Relaxed structures from a DFT study of interstitial K in Si2ON2 (Cmc21)

They can include metastable forms and reference structures, such as a clean host or a free molecule. Learned potentials proposed many of the starting structures, and made any amorphous part.

A periodic cell (KN32O16Si32, charge -3), relaxed in r2SCAN:
81
Lattice="8.8846 -5.5009 0 -8.8846 -5.5009 0 0 -5.5009 -9.712" pbc="T T T"
Si 2.903 -12.943 -9.676
Si -7.31 -10.193 -9.665
O -0.027 -15.349 -9.556
O 0.045 -9.983 -9.648
O 4.511 -12.7 -9.507
O -4.458 -12.234 -9.178
N -1.931 -11.828 -9.065
N 7.001 -11.726 -9.051
N -2.51 -14.473 -8.966
N -6.94 -11.706 -8.974
N -2.416 -9.012 -9.044
N 2.479 -14.427 -8.905
N 2.052 -11.69 -8.881
N 2.366 -8.898 -8.842
Si -1.553 -11.923 -7.405
Si -2.794 -9.134 -7.37
Si -1.499 -6.358 -7.383
Si 5.998 -9.125 -7.332
Si 1.656 -6.339 -7.32
Si 1.634 -11.899 -7.21
Si 2.831 -9.102 -7.247
Si -5.977 -9.046 -7.226
O 0.026 -12.204 -7.101
O -4.376 -9.35 -7.103
O 0.066 -6.582 -7.06
O 4.424 -9.411 -7.045
N -2.462 -13.136 -6.561
N -1.92 -10.41 -6.622
N 6.916 -10.388 -6.595
N -2.306 -7.659 -6.649
N -6.813 -10.372 -6.524
N 1.945 -10.356 -6.48
N 2.493 -7.595 -6.487
N -6.382 -7.612 -6.408
O -4.304 -6.814 -5.154
Si -2.817 -7.426 -5.008
Si -1.599 -10.197 -4.942
Si 6.044 -7.483 -4.906
Si -1.538 -4.759 -4.943
Si 1.67 -4.71 -4.871
Si 1.567 -10.221 -4.824
Si 2.867 -7.458 -4.835
O 0.041 -4.428 -4.765
O -0.026 -9.894 -4.638
Si -5.761 -7.439 -4.587
O 4.468 -7.235 -4.616
N -2.55 -8.95 -4.263
N -1.979 -11.704 -4.16
N -1.85 -6.256 -4.172
N -6.405 -8.988 -4.079
N 6.466 -8.993 -4.142
N 2.45 -8.942 -4.073
N 2.007 -6.207 -4.077
N 1.985 -11.671 -4.04
Si -3.219 -9.096 -2.608
Si -5.452 -8.715 -2.525
Si -1.544 -6.427 -2.478
Si 7.225 -6.244 -2.474
Si -2.875 -3.642 -2.484
Si 2.851 -9.065 -2.413
Si -7.304 -6.252 -2.382
Si 1.709 -6.243 -2.377
K 0.172 -3.386 -2.433
O 4.438 -9.399 -2.256
O -0.059 -11.912 -2.242
O 0.076 -6.512 -2.217
N -2.501 -7.634 -1.779
N -2.135 -10.308 -1.721
N 6.458 -7.632 -1.744
N -1.976 -4.893 -1.74
N 1.966 -10.268 -1.623
N 2.523 -7.575 -1.637
N -6.591 -7.55 -1.61
N 2.216 -4.821 -1.612
O -4.592 -8.576 -0.77
Si -3.167 -7.58 -0.15
Si -1.553 -4.832 -0.059
Si 7.265 -4.659 -0.092
Si -2.799 -1.991 -0.058
Si 1.698 -4.7 -0.004
Si 3.017 -2.012 -0.04

A periodic cell (KN64O32Si64, charge +1), relaxed in r2SCAN:
161
Lattice="-8.8846 0 9.712 8.8846 0 9.712 -8.8846 11.0019 0" pbc="T T T"
N -6.365 7.547 0.748
Si -2.856 1.915 2.432
Si -1.602 4.694 2.441
Si -6.004 7.412 2.423
Si -7.306 10.154 2.435
O -4.43 7.09 2.667
O -8.884 9.834 2.657
N -1.932 0.675 3.178
N 1.934 0.676 3.178
N -2.481 3.425 3.189
N -6.939 6.179 3.174
N -6.378 8.919 3.183
Si -6.002 3.573 4.844
Si -7.308 6.336 4.843
Si -1.568 0.822 4.856
Si 1.57 0.823 4.856
Si -2.86 3.572 4.864
Si -1.57 6.333 4.867
Si -11.757 9.078 4.853
Si -6.011 9.078 4.853
O 0.001 1.155 5.102
O -4.432 3.895 5.098
O -8.884 6.643 5.097
O -4.442 9.408 5.105
N -6.39 2.072 5.616
N -2.5 2.059 5.61
N 2.502 2.06 5.61
N -6.916 4.826 5.591
N -1.936 4.817 5.608
N -6.382 7.57 5.605
N -2.498 7.572 5.61
N -10.824 10.315 5.604
N -6.944 10.315 5.604
Si -7.286 4.699 7.247
Si -6.016 1.922 7.283
Si -2.865 1.918 7.284
Si 2.866 1.919 7.284
Si -1.566 4.673 7.281
Si 1.567 4.673 7.281
Si -11.763 7.431 7.274
Si -6.005 7.431 7.274
Si -2.868 7.417 7.281
Si -10.454 10.17 7.276
Si -7.314 10.171 7.276
Si -1.572 10.159 7.279
O -4.445 1.62 7.541
O 4.446 1.622 7.541
O 0 4.344 7.529
O -8.884 4.396 7.457
O -4.439 7.095 7.528
O -8.884 9.844 7.526
N -6.937 0.674 8.04
N -1.945 0.674 8.035
N 1.947 0.674 8.035
N -2.481 3.425 8.033
N 2.482 3.426 8.034
N -10.843 6.185 8.035
N -6.925 6.185 8.036
N -1.939 6.179 8.037
N 1.94 6.18 8.036
N -11.377 8.93 8.034
N -6.39 8.931 8.034
N -2.502 8.926 8.038
N -6.415 3.436 8.056
Si -7.275 0.751 9.716
Si -1.565 0.819 9.706
Si 1.567 0.82 9.706
Si 7.276 0.751 9.716
K -8.884 3.366 9.733
Si -5.942 3.579 9.711
Si -2.817 3.565 9.708
Si 2.818 3.566 9.708
Si 5.944 3.578 9.711
Si -10.486 6.33 9.708
Si -7.282 6.331 9.708
Si -1.565 6.325 9.71
Si 1.565 6.325 9.71
Si -14.873 9.049 9.707
Si -2.895 9.048 9.707
Si -11.737 9.084 9.707
Si -6.031 9.085 9.707
O 0.001 1.156 9.947
O -8.884 6.518 9.942
O -8.884 0.967 9.963
O -4.391 3.883 9.956
O 4.393 3.885 9.955
O 0 6.676 9.956
O -13.308 9.391 9.952
O -4.459 9.391 9.952
N -6.431 2.078 10.462
N -2.483 2.057 10.465
N 2.486 2.058 10.465
N 6.431 2.077 10.462
N -10.915 4.834 10.482
N -6.853 4.834 10.482
N -1.907 4.808 10.462
N 1.909 4.809 10.463
N -2.519 7.546 10.46
N -11.356 7.582 10.472
N -6.413 7.583 10.473
N -15.776 10.286 10.484
N -10.815 10.318 10.466
N -6.952 10.318 10.466
N -1.991 10.285 10.484
Si -6.026 1.916 12.143
Si -2.87 1.919 12.133
Si 2.872 1.92 12.133
Si -1.565 4.667 12.141
Si 1.567 4.667 12.141
Si -11.748 7.435 12.143
Si -6.02 7.436 12.144
Si -2.879 7.411 12.136
Si -10.455 10.177 12.141
Si -7.314 10.177 12.142
Si -1.577 10.154 12.147
Si -7.28 4.694 12.154
O -8.884 4.354 12.256
O -4.451 1.602 12.353
O 4.453 1.602 12.354
O 0.001 4.336 12.41
O -4.453 7.09 12.38
O -8.884 9.852 12.393
N -1.949 0.682 12.897
N 1.95 0.682 12.896
N -6.4 3.426 12.901
N -2.507 3.43 12.887
N 2.509 3.431 12.887
N -10.819 6.195 12.902
N -6.949 6.195 12.902
N -1.944 6.179 12.886
N -11.384 8.939 12.897
N -6.384 8.94 12.897
N -2.505 8.919 12.894
Si -1.571 0.828 14.567
Si 1.573 0.828 14.567
Si -6.022 3.573 14.576
Si -2.88 3.572 14.556
Si -7.313 6.333 14.579
Si -1.574 6.336 14.555
Si -11.756 9.083 14.569
Si -6.011 9.083 14.569
O 0.001 1.154 14.815
O -4.45 3.895 14.81
O -8.884 6.656 14.819
O -4.441 9.408 14.817
N -2.493 2.071 15.328
N -6.947 4.817 15.321
N -1.966 4.825 15.303
N -6.386 7.572 15.322
N -2.502 7.569 15.317
N -10.828 10.321 15.324
N -6.94 10.321 15.324
Si -2.867 1.921 16.996
Si -1.597 4.699 16.96
Si -6.016 7.417 16.993
Si -7.312 10.16 16.992
O -4.444 7.095 17.241
O -8.884 9.844 17.242
N -1.946 0.673 17.752
N -2.467 3.435 17.767
N -6.38 8.927 17.75

A periodic cell (KN64O32Si64, charge -1), relaxed in r2SCAN:
161
Lattice="-8.8846 0 9.712 8.8846 0 9.712 -8.8846 11.0019 0" pbc="T T T"
N -6.393 7.576 0.758
Si -3.285 1.739 2.376
Si -1.53 4.602 2.446
Si -6.057 7.484 2.436
Si -7.37 10.205 2.433
K -4.441 4.844 2.462
O -4.441 7.29 2.678
O -8.94 9.913 2.684
N -2.053 0.696 3.196
N 1.929 0.7 3.185
N -2.421 3.385 3.205
N -6.895 6.162 3.172
N -6.457 8.961 3.198
Si -1.612 0.841 4.826
Si -6.04 3.544 4.834
Si -2.844 3.544 4.834
Si -7.294 6.318 4.848
Si -1.589 6.318 4.848
Si 1.545 0.837 4.856
Si -11.754 9.082 4.862
Si -6.028 9.098 4.858
O -4.442 3.903 5.023
O -0.028 1.153 5.082
O -8.871 6.647 5.072
O -4.442 9.415 5.06
N -6.371 2.062 5.642
N -2.513 2.062 5.642
N 2.482 2.071 5.606
N -6.917 4.822 5.62
N -1.968 4.823 5.622
N -6.381 7.576 5.601
N -2.502 7.576 5.601
N -10.837 10.327 5.616
N -6.95 10.332 5.617
Si -6.012 1.92 7.304
Si -2.872 1.919 7.305
Si 2.861 1.919 7.279
Si -7.296 4.678 7.285
Si -1.588 4.678 7.285
Si 1.562 4.675 7.28
Si -11.751 7.426 7.293
Si -6.016 7.429 7.278
Si -2.868 7.429 7.278
Si -10.461 10.183 7.282
Si -7.321 10.181 7.292
Si -1.563 10.181 7.292
O 4.442 1.614 7.5
O -8.872 4.362 7.525
O -0.013 4.362 7.525
O -4.442 7.105 7.515
O -8.892 9.847 7.529
O -4.442 1.592 7.573
N 1.942 0.682 8.04
N -6.382 3.435 8.05
N 2.469 3.426 8.023
N -10.832 6.178 8.05
N -6.936 6.189 8.041
N -1.948 6.189 8.041
N 1.948 6.178 8.05
N -11.385 8.939 8.045
N -6.399 8.931 8.029
N -2.484 8.93 8.03
N -6.951 0.686 8.053
N -1.933 0.686 8.054
N -2.502 3.435 8.05
Si -7.343 0.833 9.72
Si -1.541 0.833 9.72
Si 1.616 0.843 9.735
Si 7.269 0.843 9.736
Si 2.859 3.546 9.693
Si -6.013 3.572 9.719
Si -2.869 3.572 9.719
Si -10.46 6.312 9.726
Si -7.308 6.33 9.714
Si -1.575 6.33 9.714
Si 1.576 6.313 9.725
Si -14.904 9.094 9.717
Si -11.749 9.093 9.717
Si -6.021 9.081 9.705
Si -2.862 9.08 9.706
O 4.442 3.96 9.823
O -4.442 9.331 9.888
O -8.912 1.164 9.964
O 0.028 1.163 9.964
O -4.441 3.882 9.974
O -8.886 6.629 9.964
O 0.002 6.63 9.964
O -13.326 9.409 9.969
N -6.402 2.068 10.474
N -2.481 2.068 10.475
N 2.569 2.06 10.453
N 6.314 2.059 10.453
N -10.849 4.806 10.486
N -6.918 4.826 10.467
N -1.965 4.825 10.468
N 1.963 4.806 10.486
N -11.374 7.576 10.47
N -6.402 7.575 10.469
N -2.483 7.574 10.469
N -15.848 10.322 10.475
N -10.806 10.322 10.476
N -6.938 10.313 10.459
N -1.946 10.313 10.46
O 4.44 0.508 11.765
Si 3.282 1.742 12.089
Si -6.012 1.922 12.143
Si -2.871 1.922 12.143
Si -7.269 4.684 12.141
Si -1.615 4.684 12.141
Si -6.012 7.435 12.138
Si -2.872 7.435 12.138
Si -11.71 7.484 12.148
Si -10.398 10.206 12.145
Si 1.531 4.603 12.158
Si -7.239 10.219 12.151
Si -1.645 10.219 12.152
O -4.441 1.572 12.373
O -8.835 4.369 12.379
O -0.049 4.37 12.381
O -4.442 7.093 12.363
O -8.828 9.912 12.394
N -1.926 0.701 12.898
N 2.051 0.696 12.909
N -6.35 3.441 12.896
N -2.533 3.441 12.897
N 2.423 3.383 12.916
N -10.871 6.163 12.884
N -6.919 6.188 12.901
N -1.965 6.188 12.901
N -6.384 8.924 12.906
N -2.499 8.924 12.906
N -11.31 8.961 12.91
Si 1.612 0.84 14.539
Si -1.544 0.838 14.569
Si -6.012 3.579 14.577
Si -2.872 3.579 14.578
Si -7.317 6.333 14.565
Si -1.567 6.334 14.566
Si -11.74 9.098 14.57
Si -6.015 9.082 14.574
O 0.028 1.153 14.797
O -4.442 3.901 14.848
O -8.897 6.647 14.785
O -4.442 9.381 14.839
N -2.482 2.07 15.319
N -6.947 4.823 15.319
N -1.937 4.823 15.32
N -6.402 7.571 15.335
N -2.482 7.571 15.336
N -10.818 10.333 15.33
N -6.932 10.326 15.329
Si -2.861 1.918 16.992
Si -1.561 4.675 16.992
Si -6.017 7.426 17.004
Si -7.308 10.182 16.995
O -4.442 7.101 17.245
O -8.877 9.846 17.242
N -2.469 3.425 17.736
N -1.942 0.682 17.753
N -6.383 8.939 17.757
Si -2.86 3.545 19.405

A periodic cell (KN64O32Si64, charge -3), relaxed in r2SCAN:
161
Lattice="-8.8846 0 9.712 8.8846 0 9.712 -8.8846 11.0019 0" pbc="T T T"
N -6.532 7.623 0.9
Si -2.876 1.913 2.426
Si -1.587 4.672 2.403
Si -10.405 10.176 2.401
Si -7.269 10.178 2.418
Si -6.059 7.441 2.49
O -4.477 7.11 2.729
O -8.846 9.906 2.7
N -1.94 0.674 3.166
N 1.98 0.676 3.217
N -2.5 3.423 3.179
N -6.955 6.175 3.254
N -6.399 8.947 3.257
Si -1.56 0.806 4.847
Si -1.585 6.286 4.823
Si 1.578 0.823 4.874
Si -6.029 3.59 4.894
Si -2.877 3.556 4.853
Si -7.348 6.334 4.905
Si -6.031 9.083 4.908
O 0.006 1.178 5.082
O -4.445 3.905 5.12
O -8.921 6.65 5.13
O -4.443 9.351 5.165
N -2.502 2.047 5.597
N -6.407 2.094 5.647
N 2.49 2.056 5.642
N -1.945 4.79 5.609
N -2.468 7.548 5.627
N -10.76 10.298 5.586
N -6.953 4.832 5.658
N -6.432 7.58 5.665
N -6.94 10.331 5.663
Si -12.084 7.418 7.16
Si -2.847 1.895 7.279
Si 2.834 1.917 7.318
Si -6.016 1.967 7.314
Si -7.352 4.694 7.326
Si -1.54 4.656 7.277
Si 1.695 4.765 7.348
Si -6.06 7.438 7.33
Si -2.912 7.408 7.285
K 0.182 7.633 7.308
Si -10.49 10.104 7.284
Si -7.335 10.175 7.332
Si -1.626 10.248 7.281
O 4.415 1.597 7.517
O -4.435 1.669 7.534
O -8.934 4.393 7.539
O 0.054 4.512 7.521
O -4.476 7.115 7.538
O -8.895 9.834 7.555
N -1.948 0.648 8.018
N -2.434 3.401 8.036
N -10.939 6.217 8.018
N -2.003 6.152 8.038
N -11.443 8.903 7.98
N -2.459 8.917 8.028
N 1.934 0.672 8.091
N -6.934 0.771 8.092
N 2.473 3.405 8.084
N -6.395 3.475 8.066
N -6.968 6.2 8.084
N 2.189 6.175 8.121
N -6.395 8.944 8.09
O -13.497 7.946 8.977
Si -12.084 8.953 9.606
Si -1.605 0.72 9.708
Si 7.317 0.847 9.708
Si -2.848 3.533 9.703
Si -11.77 3.583 9.707
Si -6.014 3.591 9.737
Si -1.556 6.28 9.707
Si 1.684 6.333 9.716
Si -10.527 6.368 9.675
Si -14.758 9.001 9.699
Si -2.84 9.062 9.714
Si -7.3 0.814 9.765
Si 1.548 0.809 9.77
Si 2.848 3.575 9.751
Si -7.344 6.349 9.762
O 0.029 6.592 9.821
Si -6.015 9.079 9.769
O -8.889 1.195 9.95
O -4.422 3.894 9.933
O -8.927 6.641 9.949
O -4.417 9.373 9.944
O -0.031 1.112 9.964
O 4.429 3.87 9.983
O -13.371 9.79 10.293
N -10.84 4.819 10.447
N -2.467 7.54 10.44
N -10.849 10.219 10.41
N -1.908 10.317 10.438
N -2.505 2.023 10.451
N -6.392 2.092 10.502
N 2.463 2.068 10.512
N 6.377 2.07 10.467
N -6.939 4.828 10.488
N -1.924 4.776 10.463
N 1.965 4.819 10.535
N -11.409 7.569 10.502
N -6.404 7.577 10.521
N -15.845 10.314 10.479
N -6.915 10.321 10.535
Si -2.864 1.889 12.123
Si -1.559 4.645 12.141
Si -11.792 7.423 12.135
Si -2.838 7.414 12.124
Si -10.473 10.125 12.066
Si -6.011 1.922 12.164
Si 2.851 1.914 12.18
Si -7.308 4.673 12.16
Si 1.58 4.677 12.186
Si -6.014 7.469 12.221
Si -7.289 10.127 12.234
O -4.437 1.625 12.407
O 4.436 1.609 12.387
O 0.008 4.321 12.405
O -8.895 4.367 12.377
O -4.417 7.126 12.358
O -8.894 9.854 12.387
N -2.363 8.892 12.827
N -1.952 0.645 12.873
N 1.939 0.682 12.935
N -6.406 3.42 12.923
N -2.483 3.403 12.884
N 2.497 3.432 12.939
N -10.884 6.156 12.889
N -6.897 6.153 12.91
N -1.93 6.153 12.868
N -11.385 8.913 12.914
N -6.397 8.918 13.011
O -4.334 9.724 14.304
Si -1.573 0.817 14.538
Si -2.847 9.123 14.477
Si 1.582 0.813 14.607
Si -6.026 3.563 14.595
Si -2.867 3.569 14.554
Si -7.252 6.307 14.585
Si -1.617 6.351 14.557
Si -11.757 9.062 14.567
O -8.886 6.568 14.726
O -0.009 1.15 14.808
O -4.442 3.864 14.793
Si -5.777 9.082 14.853
N -2.557 7.6 15.216
N -2.501 2.059 15.312
N -1.97 4.826 15.309
N -10.863 10.326 15.321
N -6.924 4.791 15.352
N -6.412 7.527 15.353
N -6.907 10.359 15.392
Si -5.435 7.851 16.905
Si -2.907 1.952 16.982
Si -1.635 4.734 17.001
Si -7.29 10.273 17.054
O -8.925 10.085 17.225
N -2.534 3.448 17.739
N -2.022 0.714 17.768
N -6.59 8.976 17.837

A periodic cell (KN64O32Si64, charge -2, atomic moments summing to 0.3 μB), relaxed in r2SCAN:
161
Lattice="-8.8846 0 9.712 8.8846 0 9.712 -8.8846 11.0019 0" pbc="T T T"
N -6.574 7.643 0.892
Si -2.868 1.925 2.422
Si -1.581 4.681 2.403
Si -7.291 10.169 2.391
Si -6.058 7.448 2.474
O -4.473 7.11 2.688
O -8.87 9.866 2.682
N -1.942 0.683 3.171
N 1.949 0.681 3.184
N -2.497 3.434 3.177
N -6.949 6.175 3.23
N -6.392 8.956 3.235
Si 1.567 0.826 4.849
Si -1.548 6.303 4.824
Si -1.574 0.804 4.851
Si -6.014 3.593 4.871
Si -2.863 3.572 4.851
Si -7.346 6.332 4.883
Si -6.025 9.088 4.887
O -0.005 1.153 5.09
O -4.434 3.917 5.112
O -8.916 6.656 5.116
O -4.438 9.354 5.16
N -6.386 2.083 5.616
N -2.495 2.06 5.596
N 2.476 2.072 5.615
N -6.956 4.823 5.63
N -1.912 4.801 5.605
N -6.423 7.579 5.634
N -2.445 7.558 5.626
N -10.821 10.301 5.591
N -6.94 10.336 5.635
Si -12.128 7.382 7.171
Si -2.834 1.907 7.276
Si 2.837 1.922 7.288
Si -6.003 1.966 7.291
Si -7.353 4.689 7.299
Si -1.525 4.672 7.277
Si 1.715 4.766 7.316
Si -6.059 7.441 7.298
Si -2.909 7.418 7.279
K 0.166 7.638 7.327
Si -10.516 10.098 7.287
Si -7.354 10.18 7.297
O 4.414 1.597 7.504
O -4.423 1.68 7.524
O -8.929 4.392 7.535
O 0.081 4.57 7.518
O -4.474 7.132 7.523
O -8.915 9.826 7.52
N -1.949 0.649 8.016
N -2.405 3.408 8.035
N -6.397 3.469 8.042
N -10.923 6.224 8.024
N -2.008 6.161 8.039
N -11.477 8.897 7.985
N -2.443 8.921 8.028
N -6.91 0.748 8.053
N 1.914 0.686 8.051
N 2.488 3.422 8.06
N -6.961 6.196 8.051
N 2.221 6.209 8.097
N -6.405 8.95 8.051
O -13.527 7.787 9.048
Si -12.02 8.963 9.627
Si -1.607 0.736 9.703
Si -7.287 0.804 9.731
Si 1.543 0.826 9.726
Si 7.324 0.849 9.708
Si -2.845 3.542 9.698
Si -11.757 3.591 9.704
Si -6.011 3.587 9.713
Si 2.865 3.576 9.73
Si -7.341 6.339 9.723
Si -1.567 6.289 9.707
Si 1.675 6.339 9.726
Si -10.509 6.368 9.673
Si -14.735 8.987 9.681
Si -6.016 9.085 9.719
Si -2.839 9.075 9.709
O 0.029 6.583 9.78
O -8.875 1.179 9.925
O -4.421 3.899 9.909
O -8.911 6.643 9.944
O -4.423 9.376 9.925
O -0.032 1.123 9.96
O 4.438 3.874 9.978
O -13.351 9.762 10.236
N -2.505 2.033 10.447
N -10.847 10.232 10.408
N -15.837 10.3 10.448
N -1.923 10.328 10.449
N -6.386 2.086 10.474
N 2.472 2.069 10.48
N 6.393 2.079 10.466
N -10.836 4.828 10.451
N -6.931 4.83 10.47
N -1.931 4.79 10.464
N 1.967 4.82 10.503
N -11.367 7.583 10.509
N -6.398 7.578 10.469
N -2.454 7.56 10.453
N -6.928 10.327 10.48
Si -6.019 1.921 12.141
Si -2.871 1.899 12.119
Si 2.863 1.921 12.149
Si -7.308 4.678 12.142
Si -1.561 4.656 12.14
Si -11.78 7.426 12.134
Si -6.01 7.437 12.143
Si -2.845 7.425 12.131
Si -10.49 10.135 12.068
Si -1.549 10.178 12.127
Si 1.584 4.68 12.165
Si -7.329 10.165 12.152
O -4.427 7.12 12.338
O -4.445 1.623 12.395
O 4.441 1.602 12.374
O 0.011 4.332 12.385
O -8.889 4.372 12.374
O -8.905 9.854 12.372
N -1.958 0.652 12.869
N 1.939 0.682 12.898
N -6.401 3.429 12.9
N -2.481 3.41 12.88
N 2.507 3.433 12.912
N -10.859 6.171 12.893
N -6.898 6.172 12.891
N -1.929 6.17 12.871
N -11.39 8.92 12.912
N -6.417 8.926 12.906
N -2.473 8.936 12.854
Si -1.576 0.822 14.534
Si -2.888 9.084 14.531
Si 1.576 0.832 14.572
Si -6.012 3.573 14.568
Si -2.857 3.569 14.553
Si -1.612 6.342 14.567
Si -7.204 6.35 14.577
Si -11.75 9.068 14.569
Si -5.998 9.071 14.597
O -4.442 9.538 14.634
O -8.842 6.611 14.741
O -0.005 1.158 14.788
O -4.433 3.863 14.779
N -2.57 7.567 15.239
N -2.498 2.057 15.311
N -6.882 4.832 15.334
N -1.949 4.815 15.306
N -10.843 10.326 15.319
N -6.938 10.337 15.331
N -6.325 7.577 15.356
Si -2.902 1.951 16.981
Si -1.632 4.739 17.003
Si -10.488 10.249 16.991
Si -7.26 10.249 17.021
Si -5.465 7.545 17.12
O -8.894 10.065 17.225
N -2.527 3.447 17.738
N -2.008 0.712 17.764
N -6.461 8.977 17.76

A periodic cell (KN64O32Si64, atomic moments summing to 0.4 μB), relaxed in r2SCAN:
161
Lattice="-8.8846 0 9.712 8.8846 0 9.712 -8.8846 11.0019 0" pbc="T T T"
N -6.387 7.58 0.758
Si -3.04 1.926 2.422
Si -1.524 4.648 2.441
K -4.442 4.903 2.411
Si -6.053 7.502 2.437
Si -10.481 10.222 2.432
Si -7.349 10.211 2.429
O -4.442 7.313 2.691
O -8.909 9.867 2.668
N -1.922 0.738 3.155
N 1.927 0.71 3.182
N -2.44 3.412 3.219
N -6.888 6.172 3.179
N -6.441 8.973 3.202
Si -1.576 0.846 4.826
Si 1.561 0.846 4.857
Si -6.042 3.562 4.877
Si -2.843 3.562 4.877
Si -7.293 6.338 4.857
Si -1.591 6.338 4.857
Si -11.755 9.098 4.859
Si -6.021 9.107 4.863
O -4.442 3.905 5.018
O -0.005 1.17 5.114
O -8.868 6.659 5.072
O -4.442 9.429 5.074
N -6.389 2.068 5.632
N -2.495 2.068 5.632
N 2.502 2.079 5.6
N -6.919 4.838 5.627
N -1.966 4.838 5.627
N -6.377 7.586 5.608
N -2.507 7.586 5.608
N -10.826 10.339 5.606
N -6.945 10.34 5.616
Si -6.015 1.924 7.298
Si -2.869 1.924 7.298
Si 2.863 1.925 7.274
Si -7.3 4.69 7.296
Si -1.585 4.69 7.296
Si 1.56 4.681 7.277
Si -11.752 7.433 7.286
Si -6.013 7.437 7.286
Si -2.872 7.437 7.286
Si -10.455 10.188 7.277
Si -7.316 10.184 7.287
Si -1.569 10.184 7.287
O -4.442 1.602 7.546
O 4.442 1.627 7.52
O -8.871 4.372 7.528
O -0.013 4.372 7.527
O -4.442 7.104 7.528
O -8.887 9.85 7.527
N -6.949 0.69 8.047
N -1.936 0.69 8.047
N 1.944 0.686 8.034
N -6.379 3.442 8.045
N -2.505 3.442 8.044
N 2.453 3.423 8.023
N -10.834 6.183 8.049
N -6.94 6.201 8.046
N -1.944 6.201 8.046
N 1.95 6.183 8.048
N -11.381 8.945 8.038
N -6.384 8.943 8.035
N -2.501 8.943 8.035
Si -7.327 0.84 9.717
Si -1.557 0.84 9.717
Si 1.588 0.836 9.715
Si 7.296 0.836 9.715
Si -6.012 3.584 9.717
Si -2.872 3.584 9.717
Si 2.869 3.554 9.68
Si -10.464 6.322 9.722
Si -7.311 6.34 9.719
Si -1.573 6.341 9.719
Si 1.58 6.321 9.722
Si -14.903 9.098 9.707
Si -11.751 9.098 9.708
Si -6.016 9.092 9.71
Si -2.869 9.092 9.71
O 4.443 3.992 9.751
O -4.442 9.404 9.95
O -8.898 1.17 9.961
O 0.014 1.17 9.961
O -4.442 3.905 9.969
O -8.891 6.633 9.974
O 0.007 6.633 9.974
O -13.327 9.414 9.958
N 2.563 2.049 10.447
N 6.322 2.05 10.448
N -6.392 2.078 10.469
N -2.492 2.078 10.469
N -10.859 4.808 10.49
N -6.926 4.832 10.468
N -1.959 4.833 10.468
N 1.975 4.808 10.49
N -11.381 7.581 10.47
N -6.394 7.585 10.469
N -2.49 7.585 10.469
N -15.834 10.331 10.471
N -10.819 10.331 10.471
N -6.937 10.326 10.463
N -1.948 10.327 10.463
Si -6.012 1.934 12.141
Si -2.873 1.935 12.141
Si 3.043 1.927 12.133
Si -7.272 4.696 12.142
Si -1.613 4.696 12.142
Si -11.716 7.502 12.148
Si -6.012 7.454 12.142
Si -2.872 7.454 12.142
Si -10.42 10.211 12.141
Si -7.288 10.222 12.144
Si 1.524 4.647 12.153
O -4.442 1.587 12.38
O -8.844 4.372 12.393
O -0.04 4.373 12.392
O -4.442 7.118 12.378
O -8.86 9.869 12.381
O 4.444 1.176 12.658
N -1.926 0.711 12.894
N 1.925 0.738 12.867
N 2.439 3.412 12.931
N -6.356 3.452 12.896
N -2.529 3.452 12.895
N -10.881 6.173 12.891
N -6.927 6.205 12.898
N -1.958 6.206 12.898
N -11.327 8.973 12.914
N -6.38 8.959 12.897
N -2.505 8.959 12.898
Si 1.577 0.846 14.538
Si -1.561 0.847 14.569
Si -6.01 3.594 14.575
Si -2.874 3.594 14.575
Si -7.319 6.346 14.565
Si -1.565 6.346 14.565
Si -11.747 9.107 14.575
Si -6.014 9.098 14.571
O 0.006 1.17 14.825
O -4.442 3.927 14.842
O -8.901 6.659 14.784
O -4.442 9.393 14.842
N -2.502 2.079 15.312
N -6.951 4.833 15.318
N -1.933 4.834 15.317
N -6.403 7.586 15.329
N -2.481 7.586 15.329
N -10.824 10.34 15.328
N -6.943 10.339 15.318
Si -2.863 1.925 16.986
Si -1.559 4.682 16.989
Si -6.017 7.433 16.998
Si -7.314 10.188 16.989
O -4.442 7.11 17.238
O -8.883 9.85 17.239
N -1.944 0.686 17.746
N -2.452 3.422 17.736
N -6.388 8.945 17.749
Si -2.869 3.554 19.392
